Relaxed structures: NaPb3

The amount of In in NaPb3 was varied, by putting it in place of one Pb atom in cells of 32, 16 and 8 atoms. In each cell the atoms and the lattice relaxed.

In substituting for Pb in NaPb3 (Pm-3m), 4.17% In, relaxed in PBEsol (VASP):
{"group": "P4/mmm", "cell": {"a": 9.685, "c": 9.677}, "sites": [["In", "1a", 0, 0, 0], ["Na", "4j", 0.2495, 0.2495, 0], ["Na", "4k", 0.2482, 0.2482, 0.5], ["Pb", "1b", 0, 0, 0.5], ["Pb", "1c", 0.5, 0.5, 0], ["Pb", "1d", 0.5, 0.5, 0.5], ["Pb", "2e", 0, 0.5, 0.5], ["Pb", "2f", 0, 0.5, 0], ["Pb", "8s", 0, 0.2481, 0.2467], ["Pb", "8t", 0.2496, 0.5, 0.2508]]}

In substituting for Pb in NaPb3 (Pm-3m), 4.17% In, relaxed in LDA (CP2K):
{"group": "P4/mmm", "cell": {"a": 9.48, "c": 9.49}, "sites": [["In", "1a", 0, 0, 0], ["Na", "4j", 0.248, 0.248, 0], ["Na", "4k", 0.2478, 0.2478, 0.5], ["Pb", "1b", 0, 0, 0.5], ["Pb", "1c", 0.5, 0.5, 0], ["Pb", "1d", 0.5, 0.5, 0.5], ["Pb", "2e", 0, 0.5, 0.5], ["Pb", "2f", 0, 0.5, 0], ["Pb", "8s", 0, 0.2483, 0.2472], ["Pb", "8t", 0.2496, 0.5, 0.2503]]}

In substituting for Pb in NaPb3 (Pm-3m), 8.33% In, relaxed in PBEsol (VASP):
{"group": "I4/mmm", "cell": {"a": 9.697, "c": 9.625}, "sites": [["In", "2a", 0, 0, 0], ["Na", "8h", 0.2485, 0.2485, 0.5], ["Pb", "2b", 0, 0, 0.5], ["Pb", "4c", 0, 0.5, 0], ["Pb", "16n", 0, 0.2486, 0.2459]]}

In substituting for Pb in NaPb3 (Pm-3m), 8.33% In, relaxed in LDA (CP2K):
{"group": "I4/mmm", "cell": {"a": 9.479, "c": 9.459}, "sites": [["In", "2a", 0, 0, 0], ["Na", "8h", 0.2498, 0.2498, 0], ["Pb", "2b", 0, 0, 0.5], ["Pb", "4c", 0, 0.5, 0], ["Pb", "16n", 0, 0.2489, 0.2472]]}

In substituting for Pb in NaPb3 (Pm-3m), 16.7% In, relaxed in PBEsol (VASP):
{"group": "I4/mmm", "cell": {"a": 6.862, "c": 9.493}, "sites": [["In", "2b", 0, 0, 0.5], ["Na", "4c", 0, 0.5, 0], ["Pb", "2a", 0, 0, 0], ["Pb", "8f", 0.25, 0.25, 0.25]]}

In substituting for Pb in NaPb3 (Pm-3m), 16.7% In, relaxed in r2SCAN (VASP):
{"group": "I4/mmm", "cell": {"a": 6.918, "c": 9.571}, "sites": [["In", "2b", 0, 0, 0.5], ["Na", "4c", 0, 0.5, 0], ["Pb", "2a", 0, 0, 0], ["Pb", "8f", 0.25, 0.25, 0.25]]}

In substituting for Pb in NaPb3 (Pm-3m), 16.7% In, relaxed in LDA (CP2K):
{"group": "I4/mmm", "cell": {"a": 6.703, "c": 9.339}, "sites": [["In", "2b", 0, 0, 0.5], ["Na", "4c", 0, 0.5, 0], ["Pb", "2a", 0, 0, 0], ["Pb", "8f", 0.25, 0.25, 0.25]]}
